Relaxed structures: CaPdCuGa2

Films of CaPdCuGa2 with (100) faces were cut to different thicknesses. Each has the bulk's composition, and bare surfaces. The in-plane lattice was held at the bulk's, and all atoms relaxed.

CaPdCuGa2 (I-4m2), relaxed in PBEsol (GPAW):
{"group": "I-4m2", "cell": {"a": 4.273, "c": 9.981}, "sites": [["Ca", "2a", 0, 0, 0], ["Cu", "2d", 0, 0.5, 0.75], ["Ga", "4e", 0, 0, 0.3725], ["Pd", "2c", 0, 0.5, 0.25]]}

CaPdCuGa2 (I-4m2), relaxed in LDA (our DFT code):
{"group": "I-4m2", "cell": {"a": 4.115, "c": 10.173}, "sites": [["Ca", "2a", 0, 0, 0], ["Cu", "2d", 0, 0.5, 0.75], ["Ga", "4e", 0, 0, 0.3776], ["Pd", "2c", 0, 0.5, 0.25]]}

CaPdCuGa2 (I-4m2), relaxed in r2SCAN+SOC (our DFT code):
{"group": "I-4m2", "cell": {"a": 4.294, "c": 9.973}, "sites": [["Ca", "2a", 0, 0, 0], ["Cu", "2d", 0, 0.5, 0.75], ["Ga", "4e", 0, 0, 0.3722], ["Pd", "2c", 0, 0.5, 0.25]]}

The (100) surface of CaPdCuGa2 (I-4m2), 4.2 Å film, relaxed in r2SCAN (our DFT code):
10
Lattice="4.2984 0 0 0 9.9568 0 0 0 15.1203" pbc="T T F"
Ga 2.149 8.772 6.013
Ga 2.149 1.347 6.344
Cu 0 7.591 6.55
Ca 2.149 4.796 6.763
Pd 0 2.386 7.07
Pd 2.149 7.364 8.05
Ca 0 9.774 8.357
Cu 2.149 2.612 8.57
Ga 0 6.325 8.776
Ga 0 3.794 9.108

The (100) surface of CaPdCuGa2 (I-4m2), 4.2 Å film, relaxed in PBEsol (GPAW):
10
Lattice="4.273 0 0 0 9.9832 0 0 0 15.1203" pbc="T T F"
Ga 2.137 8.788 6.008
Ga 2.137 1.361 6.307
Cu 0 7.593 6.559
Ca 2.137 4.815 6.793
Pd 0 2.4 7.062
Pd 2.137 7.391 8.058
Ca 0 9.807 8.327
Cu 2.137 2.602 8.561
Ga 0 6.353 8.813
Ga 0 3.797 9.113

The (100) surface of CaPdCuGa2 (I-4m2), 4.2 Å film, relaxed in LDA (our DFT code):
10
Lattice="4.1147 0 0 0 10.1734 0 0 0 15.1203" pbc="T T F"
Ga 2.057 9.006 6.05
Ga 2.057 1.336 6.375
Cu 0 7.779 6.545
Ca 2.057 4.885 6.855
Pd 0 2.428 7.111
Pd 2.057 7.515 8.009
Ca 0 9.971 8.266
Cu 2.057 2.692 8.575
Ga 0 6.423 8.746
Ga 0 3.919 9.07

The (100) surface of CaPdCuGa2 (I-4m2), 4.2 Å film, relaxed in r2SCAN+SOC (our DFT code):
10
Lattice="4.2938 0 0 0 9.9731 0 0 0 15.1203" pbc="T T F"
Ga 2.147 8.79 6.017
Ga 2.147 1.348 6.352
Cu 0 7.606 6.548
Ca 2.147 4.801 6.762
Pd 0 2.388 7.074
Pd 2.147 7.375 8.046
Ca 0 9.787 8.359
Cu 2.147 2.62 8.573
Ga 0 6.334 8.768
Ga 0 3.803 9.104

The (100) surface of CaPdCuGa2 (I-4m2), 6.4 Å film, relaxed in r2SCAN (our DFT code):
15
Lattice="4.2984 0 0 0 9.9568 0 0 0 17.2407" pbc="T T F"
Ga 2.149 8.609 6.328
Ga 2.149 1.241 6.422
Ca 2.149 4.987 6.595
Cu 0 7.597 6.725
Pd 0 2.35 6.758
Ca 0 0.001 8.62
Cu 2.149 2.538 8.62
Ga 0 3.846 8.62
Ga 0 6.219 8.62
Pd 2.149 7.527 8.62
Pd 0 2.35 10.482
Cu 0 7.597 10.516
Ca 2.149 4.987 10.646
Ga 2.149 1.241 10.819
Ga 2.149 8.609 10.913

The (100) surface of CaPdCuGa2 (I-4m2), 6.4 Å film, relaxed in PBEsol (GPAW):
15
Lattice="4.273 0 0 0 9.9832 0 0 0 17.2407" pbc="T T F"
Ga 2.137 8.633 6.311
Ga 2.137 1.248 6.404
Ca 2.137 4.999 6.609
Cu 0 7.606 6.697
Pd 0 2.343 6.794
Cu 2.137 2.544 8.62
Ga 0 3.878 8.62
Ga 0 6.261 8.62
Pd 2.137 7.563 8.62
Ca 0 9.961 8.62
Pd 0 2.343 10.447
Cu 0 7.606 10.544
Ca 2.137 4.999 10.631
Ga 2.137 1.248 10.836
Ga 2.137 8.633 10.93

The (100) surface of CaPdCuGa2 (I-4m2), 6.4 Å film, relaxed in LDA (our DFT code):
15
Lattice="4.1147 0 0 0 10.1734 0 0 0 17.2407" pbc="T T F"
Ga 2.057 1.247 6.443
Ga 2.057 8.86 6.412
Ca 2.057 5.038 6.642
Pd 0 2.398 6.85
Cu 0 7.785 6.834
Ca 0 0.01 8.62
Cu 2.057 2.603 8.62
Ga 0 3.964 8.62
Ga 0 6.303 8.62
Pd 2.057 7.678 8.62
Pd 0 2.398 10.391
Cu 0 7.785 10.407
Ca 2.057 5.038 10.598
Ga 2.057 1.247 10.798
Ga 2.057 8.86 10.828

The (100) surface of CaPdCuGa2 (I-4m2), 6.4 Å film, relaxed in r2SCAN+SOC (our DFT code):
15
Lattice="4.2938 0 0 0 9.9731 0 0 0 17.2407" pbc="T T F"
Ga 2.147 8.624 6.331
Ga 2.147 1.243 6.42
Ca 2.147 4.995 6.594
Cu 0 7.611 6.728
Pd 0 2.352 6.762
Ca 0 0.001 8.62
Cu 2.147 2.543 8.62
Ga 0 3.853 8.62
Ga 0 6.227 8.62
Pd 2.147 7.538 8.62
Pd 0 2.352 10.479
Cu 0 7.611 10.513
Ca 2.147 4.995 10.646
Ga 2.147 1.243 10.82
Ga 2.147 8.624 10.91

The (100) surface of CaPdCuGa2 (I-4m2), 8.5 Å film, relaxed in r2SCAN (our DFT code):
20
Lattice="4.2984 0 0 0 9.9568 0 0 0 19.361" pbc="T T F"
Ga 2.149 1.391 6.254
Ga 2.149 8.775 6.263
Ca 2.149 4.789 6.681
Cu 0 7.627 6.745
Pd 0 2.483 6.76
Pd 2.149 7.387 8.316
Ca 0 0.062 8.515
Cu 2.149 2.471 8.569
Ga 0 6.167 8.716
Ga 0 3.653 8.903
Ga 2.149 8.631 10.458
Ga 2.149 1.189 10.645
Ca 2.149 5.041 10.846
Cu 0 7.45 10.792
Pd 0 2.408 11.045
Cu 2.149 2.649 12.617
Pd 2.149 7.461 12.601
Ca 0 9.768 12.681
Ga 0 3.796 13.098
Ga 0 6.369 13.107

The (100) surface of CaPdCuGa2 (I-4m2), 8.5 Å film, relaxed in PBEsol (GPAW):
20
Lattice="4.273 0 0 0 9.9832 0 0 0 19.361" pbc="T T F"
Ga 2.137 1.414 6.216
Ga 2.137 8.811 6.251
Ca 2.137 4.798 6.701
Cu 0 7.639 6.74
Pd 0 2.507 6.776
Pd 2.137 7.395 8.283
Ca 0 0.062 8.503
Cu 2.137 2.464 8.535
Ga 0 6.187 8.742
Ga 0 3.647 8.944
Ga 2.137 8.638 10.417
Ga 2.137 1.196 10.619
Cu 0 7.456 10.826
Ca 2.137 5.053 10.858
Pd 0 2.403 11.078
Cu 2.137 2.648 12.621
Pd 2.137 7.499 12.585
Ca 0 9.79 12.66
Ga 0 3.819 13.11
Ga 0 6.406 13.145

The (100) surface of CaPdCuGa2 (I-4m2), 8.5 Å film, relaxed in LDA (our DFT code):
20
Lattice="4.1147 0 0 0 10.1734 0 0 0 19.361" pbc="T T F"
Ga 2.057 1.41 6.403
Ga 2.057 9.022 6.436
Ca 2.057 4.804 6.778
Pd 0 2.562 6.915
Cu 0 7.831 6.853
Pd 2.057 7.508 8.389
Ca 0 0.093 8.501
Cu 2.057 2.534 8.728
Ga 0 6.223 8.679
Ga 0 3.794 8.988
Ga 2.057 8.881 10.373
Cu 0 7.62 10.633
Ga 2.057 1.136 10.682
Ca 2.057 5.179 10.86
Pd 0 2.421 10.972
Pd 2.057 7.649 12.446
Cu 2.057 2.744 12.508
Ca 0 9.891 12.583
Ga 0 3.935 12.925
Ga 0 6.497 12.958

The (100) surface of CaPdCuGa2 (I-4m2), 8.5 Å film, relaxed in r2SCAN+SOC (our DFT code):
20
Lattice="4.2938 0 0 0 9.9731 0 0 0 19.361" pbc="T T F"
Ga 2.147 1.395 6.258
Ga 2.147 8.792 6.269
Ca 2.147 4.793 6.68
Cu 0 7.641 6.747
Pd 0 2.487 6.765
Pd 2.147 7.397 8.318
Ca 0 0.063 8.514
Cu 2.147 2.475 8.577
Ga 0 6.173 8.712
Ga 0 3.661 8.906
Ga 2.147 8.647 10.455
Ga 2.147 1.187 10.649
Ca 2.147 5.05 10.847
Cu 0 7.462 10.785
Pd 0 2.411 11.043
Cu 2.147 2.655 12.614
Pd 2.147 7.474 12.596
Ca 0 9.78 12.681
Ga 0 3.805 13.092
Ga 0 6.381 13.104
